Trigonal LaAlS2F2 from first principles

This crystal was derived from LaYS2F2 (R3m; itself made from LaOF by substitution) by replacing Y by Al.

Structure relaxed by PBE in the program VASP. Also run on that structure: the hybrid HSE06@PBE (GPAW). Relaxed separately: the machine-learned potential PET-MAD-S 1.6.

Computing times, on virtual CPUs of a shared server
Method | k-points | One run
PBE (VASP) | 7×7×7 | not given
HSE06@PBE (GPAW) | 4×4×4 | 5.9 min on 2 CPUs
PET-MAD-S 1.6 | n/a | under 1 s on 1 CPU
One run is the wall time to compute the 6-atom cell from scratch, at fixed geometry with those k-points, plus any analysis of its bands, orbitals and charges, which differs between methods.

A machine-learned potential finds that this structure, once disturbed, distorts and gains at least 190 meV per atom. The formation energy's elemental references include the S8 molecule.

Band gap (eV): PBE gives 2.47, HSE06@PBE gives 3.57
Formation energy (eV/atom): PBE gives −2.278, PET-MAD-S 1.6 gives −2.566
Volume per atom (Å³): PBE gives 18.61, PET-MAD-S 1.6 gives 18.13
Harmonic-mean electron mass (m_e): PBE gives 2.362

In PBE the gap is indirect; the valence edge is mainly S p.

At 0 K, PET-MAD-S 1.6 finds a vibration that is very soft or unstable.

The crystal is trigonal (R3m). Its primitive cell in extended XYZ format, in Å:
6
Lattice="-4.4224 0 0 2.2112 -3.8299 0 2.2112 1.2766 6.5941" pbc="T T T"
F 0 -2.553 3.526
F 0 0 2.561
S 2.211 -1.277 5.855
S -2.211 -1.277 1.431
Al 0 -2.553 1.672
La 0 0 4.737

La has 1 F at 2.18 and 4 S at 2.79 to 3.29 Å; Al has 1 F at 1.85 and 4 S at 2.41 to 2.56 Å.